Relaxed structures: WSTe

In WSTe, every W atom was replaced by Nb or Mo. Each began in the structure of WSTe, and the atoms and the lattice relaxed within its symmetry.

MoSTe (R3m), relaxed in PBE+D3(BJ) (GPAW):
{"group": "R3m", "cell": {"a": 3.32, "c": 18.897}, "sites": [["Mo", "3a", 0, 0, 0.9928], ["S", "3a", 0, 0, 0.2484], ["Te", "3a", 0, 0, 0.4275]]}
